Relaxed structures: ZnSiAs2

In ZnSiAs2, a fraction x of the Zn atoms was replaced by Cd. Every composition used one cell of 8 atoms with 2 of these sites, and the atoms and the lattice relaxed.

ZnSiAs2 (I-42d), relaxed in LDA (GPAW):
{"group": "I-42d", "cell": {"a": 5.533, "c": 10.845}, "sites": [["As", "8d", 0.2419, 0.75, 0.625], ["Si", "4b", 0, 0, 0.5], ["Zn", "4a", 0, 0, 0]]}

CdSiAs2 (I-42d), relaxed in HSE06 (VASP):
{"group": "I-42d", "cell": {"a": 5.914, "c": 10.948}, "sites": [["As", "8d", 0.2087, 0.75, 0.625], ["Cd", "4a", 0, 0, 0], ["Si", "4b", 0, 0, 0.5]]}

CdSiAs2 (I-42d), relaxed in LDA (GPAW):
{"group": "I-42d", "cell": {"a": 5.807, "c": 10.928}, "sites": [["As", "8d", 0.2156, 0.75, 0.625], ["Cd", "4a", 0, 0, 0], ["Si", "4b", 0, 0, 0.5]]}
